Relaxed structures: BaRu2As2

In BaRu2As2, one As atom in 10 was replaced by P, Ga or Sb. All runs used one cell of 25 atoms, in which the atoms and the lattice relaxed.

P substituting for As in BaRu2As2 (I4/mmm), 1 in 10, relaxed in r2SCAN:
{"group": "I4", "cell": {"a": 9.278, "c": 12.388}, "sites": [["As", "2a", 0, 0, 0.2499], ["As", "8c", 0.0998, 0.6997, 0.751], ["As", "8c", 0.1003, 0.7001, 0.4499], ["Ba", "2a", 0, 0, 0.6009], ["Ba", "8c", 0.0991, 0.7028, 0.0993], ["P", "2a", 0, 0, 0.9371], ["Ru", "4b", 0, 0.5, 0.3508], ["Ru", "8c", 0.0985, 0.197, 0.8521], ["Ru", "8c", 0.1001, 0.2002, 0.3502]]}

P substituting for As in BaRu2As2 (I4/mmm), 1 in 10, relaxed in PBEsol:
{"group": "I4", "cell": {"a": 9.237, "c": 12.037}, "sites": [["As", "2a", 0, 0, 0.2471], ["As", "8c", 0.0998, 0.6997, 0.7481], ["As", "8c", 0.1002, 0.7001, 0.453], ["Ba", "2a", 0, 0, 0.6009], ["Ba", "8c", 0.099, 0.7032, 0.0993], ["P", "2a", 0, 0, 0.9393], ["Ru", "4b", 0, 0.5, 0.3508], ["Ru", "8c", 0.0987, 0.1973, 0.852], ["Ru", "8c", 0.1001, 0.2002, 0.3504]]}

Ga substituting for As in BaRu2As2 (I4/mmm), 1 in 10, relaxed in r2SCAN:
{"group": "I4", "cell": {"a": 9.397, "c": 12.131}, "sites": [["As", "2a", 0, 0, 0.2419], ["As", "8c", 0.0987, 0.7017, 0.754], ["As", "8c", 0.0987, 0.7035, 0.4484], ["Ba", "2a", 0, 0, 0.602], ["Ba", "8c", 0.1024, 0.6959, 0.1005], ["Ga", "2a", 0, 0, 0.9498], ["Ru", "4b", 0, 0.5, 0.3518], ["Ru", "8c", 0.0982, 0.1983, 0.3461], ["Ru", "8c", 0.1024, 0.2036, 0.8517]]}

Ga substituting for As in BaRu2As2 (I4/mmm), 1 in 10, relaxed in PBEsol:
{"group": "I4", "cell": {"a": 9.354, "c": 11.743}, "sites": [["As", "2a", 0, 0, 0.2371], ["As", "8c", 0.0988, 0.702, 0.7507], ["As", "8c", 0.0989, 0.7034, 0.4512], ["Ba", "2a", 0, 0, 0.6018], ["Ba", "8c", 0.1027, 0.6952, 0.1006], ["Ga", "2a", 0, 0, 0.9575], ["Ru", "4b", 0, 0.5, 0.3515], ["Ru", "8c", 0.0981, 0.1982, 0.3455], ["Ru", "8c", 0.1018, 0.2028, 0.8522]]}

Sb substituting for As in BaRu2As2 (I4/mmm), 1 in 10, relaxed in r2SCAN:
{"group": "I4", "cell": {"a": 9.368, "c": 12.439}, "sites": [["As", "2a", 0, 0, 0.2526], ["As", "8c", 0.0996, 0.7003, 0.4477], ["As", "8c", 0.1008, 0.699, 0.7512], ["Ba", "2a", 0, 0, 0.5997], ["Ba", "8c", 0.1027, 0.6931, 0.1021], ["Ru", "4b", 0, 0.5, 0.3497], ["Ru", "8c", 0.0995, 0.1994, 0.3497], ["Ru", "8c", 0.1022, 0.2045, 0.8464], ["Sb", "2a", 0, 0, 0.9601]]}

Sb substituting for As in BaRu2As2 (I4/mmm), 1 in 10, relaxed in PBEsol:
{"group": "I4", "cell": {"a": 9.326, "c": 12.07}, "sites": [["As", "2a", 0, 0, 0.2492], ["As", "8c", 0.0997, 0.7005, 0.4505], ["As", "8c", 0.1008, 0.6993, 0.7483], ["Ba", "2a", 0, 0, 0.5998], ["Ba", "8c", 0.1029, 0.6924, 0.1019], ["Ru", "4b", 0, 0.5, 0.3497], ["Ru", "8c", 0.0995, 0.1994, 0.3493], ["Ru", "8c", 0.102, 0.2041, 0.8467], ["Sb", "2a", 0, 0, 0.9644]]}
